Relaxed structures: In2O3

The crystal structure of In2O3 was changed from Ia-3 to Pnma, R-3c or Pbcn. The composition was held, and the atoms and the lattice relaxed within each structure's symmetry.

In2O3 (Pnma), unstable to distortion according to a learned potential, relaxed in PBE (ABINIT):
{"group": "Pnma", "cell": {"a": 5.867, "b": 3.251, "c": 13.405}, "sites": [["In", "4c", 0.2145, 0.25, 0.1812], ["In", "4c", 0.2369, 0.75, 0.4416], ["O", "4c", 0.0149, 0.25, 0.4139], ["O", "4c", 0.1091, 0.75, 0.0704], ["O", "4c", 0.1845, 0.25, 0.7748]]}
